Relaxed structures: GeSi3O8

In GeSi3O8, every Ge atom was replaced by Sn or Hf. Each began in the structure of GeSi3O8, and the atoms and the lattice relaxed within its symmetry.

HfSi3O8 (Immm), held on the lattice of GeSi3O8, relaxed in PBE:
{"group": "Immm", "cell": {"a": 5.491, "b": 6.054, "c": 6.108}, "sites": [["Hf", "2a", 0, 0, 0], ["O", "4i", 0, 0, 0.3196], ["O", "4j", 0, 0.5, 0.1883], ["O", "8n", 0.2203, 0.2931, 0.5], ["Si", "2b", 0, 0.5, 0.5], ["Si", "4f", 0.2443, 0, 0.5]]}
